Relaxed structures: GaAl4P5

One point defect at a time was put into GaAl4P5: Al vacancy (site 3 of 4); P vacancy (site 2 of 5); Cu interstitial. The perfect cell has 30 atoms. Its lattice was held, and the atoms relaxed.

A neutral Al vacancy (site 3 of 4) in GaAl4P5 (Cm), 30-atom cell, spin-polarized, relaxed in PBEsol (VASP):
29
Lattice="-6.4083 -5.7981 0.0009 -6.4083 5.7981 0.0009 4.6616 0 -8.2376" pbc="T T T"
Al -8.148 0 -8.232
P 0.577 -1.947 -7.811
P -5.798 0 -7.839
P 0.577 1.947 -7.811
Al 1.15 0 -6.585
Al -5.251 -1.914 -6.538
Al -5.251 1.914 -6.538
P -2.897 -1.925 -6.186
P -9.322 0 -6.166
P -2.897 1.925 -6.186
Ga -2.276 -3.877 -4.931
Ga -2.372 0 -4.919
Ga -2.276 3.877 -4.931
P -6.384 -1.845 -4.461
P -0.026 0 -4.518
P -6.384 1.845 -4.461
Al -5.838 -3.826 -3.293
Al -5.838 3.826 -3.293
P -3.497 -3.871 -2.9
P -3.589 0 -2.893
P -3.497 3.871 -2.9
Al -2.951 -1.927 -1.664
Al -9.256 0 -1.673
Al -2.951 1.927 -1.664
P -6.91 0 -1.356
P -7.01 -3.873 -1.233
P -7.01 3.873 -1.233
Al -6.411 -1.9 -0.042
Al -6.411 1.9 -0.042

A neutral P vacancy (site 2 of 5) in GaAl4P5 (Cm), 30-atom cell, spin-polarized, relaxed in PBEsol (VASP):
29
Lattice="-6.4083 -5.7981 0.0009 -6.4083 5.7981 0.0009 4.6616 0 -8.2376" pbc="T T T"
Al -1.819 1.933 -8.176
P 0.571 -1.983 -7.765
P -5.838 0.05 -7.764
P 0.544 1.933 -7.806
Al -5.251 -1.925 -6.587
Al 1.157 -0.008 -6.588
Al -5.48 1.933 -6.302
P -2.909 -1.907 -6.216
P -2.909 5.773 -6.216
P -3.037 1.933 -6.099
Ga -2.074 -3.865 -5.104
Ga -2.328 -0.007 -4.932
Ga -2.328 3.872 -4.932
P -6.401 -1.854 -4.517
P 0.007 -0.079 -4.518
Al -5.771 -3.865 -3.33
Al -5.788 0.17 -3.343
Al -5.788 3.696 -3.343
P -3.401 -3.865 -3.011
P -3.483 -0.013 -2.855
P -3.483 3.879 -2.855
Al -2.933 -1.997 -1.634
Al -9.342 0.064 -1.633
Al -2.903 1.933 -1.63
P -6.962 -3.865 -1.261
P -6.993 0.051 -1.285
P -6.993 3.814 -1.285
Al -6.404 -1.903 -0.041
Al -6.404 5.768 -0.041

A neutral Cu interstitial in GaAl4P5 (Cm), 30-atom cell, relaxed in PBEsol (VASP):
31
Lattice="-6.4083 -5.7981 0.0009 -6.4083 5.7981 0.0009 4.6616 0 -8.2376" pbc="T T T"
Al -1.715 -1.952 -8.2
Al -8.093 0.01 -8.209
Al -1.715 1.973 -8.2
P 0.653 -1.949 -7.793
P -5.766 0.01 -7.805
P 0.653 1.97 -7.793
Al -5.177 -1.876 -6.535
Al 1.242 0.01 -6.539
Al -5.177 1.897 -6.535
P -9.251 0.01 -6.151
P -2.855 -1.931 -6.142
P -2.855 1.952 -6.142
Ga -2.239 0.01 -4.972
Ga -2.273 -3.862 -4.92
Ga -2.273 3.883 -4.92
P -6.363 -1.93 -4.501
P 0.062 0.01 -4.506
P -6.363 1.951 -4.501
Al -5.767 -3.859 -3.275
Al -5.782 0.01 -3.306
Al -5.767 3.879 -3.275
P -3.441 -3.856 -2.875
P -3.429 0.01 -2.882
P -3.441 3.877 -2.875
Al -2.83 -1.945 -1.643
Al -9.313 0.01 -1.642
Al -2.83 1.966 -1.643
P -6.922 -3.867 -1.215
P -6.96 0.01 -1.212
P -6.922 3.888 -1.215
Cu -4.618 0.01 -0.769
